Computed properties of Ba2LaTi3O9 (P-3m1)

Ba2LaTi3O9 was built from Ba2LaFe3O9 (P-3m1) by replacing Fe by Ti.

How was it computed?
Structure relaxed by LDA in the program VASP. Relaxed separately: the machine-learned potential PET-OMat-S.

Computing times, on virtual CPUs of a shared server
Method | k-points | One run
LDA (VASP) | 7×7×5 | 2.2 min on 4 CPUs
PET-OMat-S | n/a | under 1 s on 1 CPU
One run is the wall time to compute the 15-atom cell from scratch, at fixed geometry with those k-points, plus any analysis of its bands, orbitals and charges, which differs between methods.

The density of states is a broadened average over interpolated bands, and can be 20% or more from the value at the Fermi level itself.

Where are the atoms?
The crystal is trigonal (P-3m1). Its primitive cell in POSCAR format:
Ba2LaTi3O9
1.0
2.7805 0 4.8159
2.7805 0 -4.8159
0 6.7756 0
O Ti Ba La
9 3 2 1
Direct
0.6749 0.8374 0.3237
0.3251 0.1626 0.6763
0 0.5 0
0.8374 0.6749 0.6763
0.5 0 0
0.1626 0.3251 0.3237
0.8374 0.1626 0.6763
0.5 0.5 0
0.1626 0.8374 0.3237
0 0 0.5
0.6667 0.3333 0.8343
0.3333 0.6667 0.1657
0.6667 0.3333 0.3366
0.3333 0.6667 0.6634
0 0 0

What does the calculation predict?
Formation energy (eV/atom): LDA gives −3.607
Volume per atom (Å³): LDA gives 12.10, PET-OMat-S gives 12.88
Bulk modulus (GPa): PET-OMat-S gives 169
Density of states within 0.4 eV of E_F (states/eV per atom): LDA gives 0.19

It has no band gap in LDA, and the states at the Fermi level are mainly Ti d.

What has been measured?
A sample of this composition has been made, with a cell that fits Pm-3m (quoted by MacEachern, 1993).

What is known of its stability?
At 0 K, PET-OMat-S finds a vibration that is very soft or unstable.